Mg3Cd3S4Se2 (Cm)

The starting structure is that of CdS (Fm-3m), with 1/3 of the S replaced by Se and 1/2 of the Cd replaced by Mg in one ordered arrangement.

The geometry is from PBEsol (VASP, 450 eV cutoff) under symmetry constraints. Values from the machine-learned potential SevenNet-l3i5+D3(BJ) follow a separate relaxation.

Computing times, on virtual CPUs of a shared server
Method | k-points | One run
PBEsol (VASP) | 7×7×7 | 5.7 min on 2 CPUs
SevenNet-l3i5+D3(BJ) | n/a | under 1 s on 1 CPU
One run is the wall time to compute the 12-atom cell from scratch, at fixed geometry with those k-points, plus any analysis of its bands, orbitals and charges, which differs between methods.

The formation energy's elemental references include the S8 molecule.

The crystal is monoclinic (Cm). Its primitive cell in fractional coordinates:
a, b, c = 3.81, 6.598, 10.088 Å; α, β, γ = 77.38°, 100.88°, 106.78°
Mg 0.3278 0.998 0.6576
Mg 0.6728 0.0073 0.3383
Mg 0.33 0.488 0.172
S 0.9926 0.242 0.7433
S 0.6727 0.7649 0.5806
S 0.3278 0.2402 0.4153
S 0.6741 0.255 0.0932
Se 0 0.7476 0.2524
Se 0.3325 0.7499 0.9151
Cd 0.0083 0.0155 0.0011
Cd 0.6597 0.492 0.8274
Cd 0.0017 0.4996 0.5037

Property | Method and value
Band gap (eV) | PBEsol gives 0.51
Formation energy (eV/atom) | PBEsol gives −0.940, SevenNet-l3i5+D3(BJ) gives −1.010
Volume per atom (Å³) | PBEsol gives 19.56, SevenNet-l3i5+D3(BJ) gives 19.63
Bulk modulus (GPa) | SevenNet-l3i5+D3(BJ) gives 74
Harmonic-mean electron mass (m_e) | PBEsol gives 0.260
Harmonic-mean hole mass (m_e) | PBEsol gives 0.47

In PBEsol the gap is indirect; the valence edge is mainly Se p and S p.

At 0 K, SevenNet-l3i5+D3(BJ) finds no imaginary vibration in a supercell of 48 atoms.